Crystal record: Hf3Ta3Zr2V (R3)

Hf3Ta3Zr2V was modelled from HfTaNb (P3m1) by replacing Nb by Zr, then replacing 33.3% of the Zr by V in an ordered pattern.

Structure relaxed by PBEsol in the program VASP. Also run on that structure: the hybrid HSE06 (VASP). Relaxed separately: the machine-learned potential PET-OMat-S and r2SCAN (VASP).

Computing times, on virtual CPUs of a shared Intel Xeon server
Method | k-points | One run
PBEsol (VASP) | 6×6×6 | not given
r2SCAN (VASP) | 6×6×6 | not given
HSE06 (VASP) | 6×6×6 | not given
PET-OMat-S | n/a | under 1 s on 1 CPU
PBEsol+DMFT (w2dynamics) | 6×6×6 | 7.1 min on 8 CPUs
One run is the wall time to compute the 9-atom cell from scratch, at fixed geometry with those k-points, plus any analysis of its bands, orbitals and charges, which differs between methods. HSE06 (VASP) takes its exact exchange from every second k-point along each axis. DMFT's k-points and times are for primitive cells, which can have fewer atoms, and one run covers its bands and all the iterations of its loop.

Optical values are for the mean permittivity over polarisations, from direct transitions, broadened by 0.1 eV or more, and lack excitons, local fields and phonons. They have a k-mesh of their own (8×8×8), which can leave them a few per cent off. Free electrons have Gaussian fillings of 0.2 eV here, and an assumed damping of 0.1 eV. In tests on known metals, the reflectance of orange or red light was typically 5 points off, but up to 30 in coloured ones such as copper and gold. In tests on known crystals, the index and extinction at 193 nm were typically 0.1 off, and at times 0.6. HSE06 tends to make a metal's bands too wide and its moments too large, so a GGA is often nearer to measurement. The density of states is a broadened average over interpolated bands, and can be 20% or more from the value at the Fermi level itself.

Property | Method and value
Formation energy (eV/atom) | PBEsol gives 0.110, PET-OMat-S gives 0.112, r2SCAN gives 0.120
Volume per atom (Å³) | PBEsol gives 19.24, PET-OMat-S gives 20.11, r2SCAN gives 19.90
Reflectance at 589 nm (%) | PBEsol gives 57.8, r2SCAN gives 54.4
Refractive index at 589 nm | PBEsol gives 2.48, r2SCAN gives 2.48
Extinction coefficient at 193 nm | PBEsol gives 2.57, r2SCAN gives 2.51
Bulk modulus (GPa) | PET-OMat-S gives 114
Density of states within 0.4 eV of E_F (states/eV per atom) | PBEsol gives 1.30, HSE06 gives 0.89, r2SCAN gives 1.22

It has no band gap in PBEsol. It has none in HSE06 either. Dynamical mean-field theory (PBEsol+DMFT in w2dynamics; U = 4.9 eV and J = 0.64 eV on V d) describes the paramagnet at 600 K. Such results depend on U and J. The paramagnet is a Fermi liquid. It has a mass enhancement of 1.1 and no large unscreened d moment.

At 0 K, PET-OMat-S finds no imaginary vibration in a supercell of 72 atoms. In PBEsol it is unstable against its elements.

The crystal is trigonal, R3 (No. 146, hexagonal axes), with a = 8.246 Å, c = 8.823 Å. Its sites are V 3a (0, 0, 0.538); Zr 3a (0, 0, 0.873), 3a (0, 0, 0.229); Hf 9b (0.3489, 0.0211, 0.002); Ta 9b (0.3302, 0.3514, 0.135).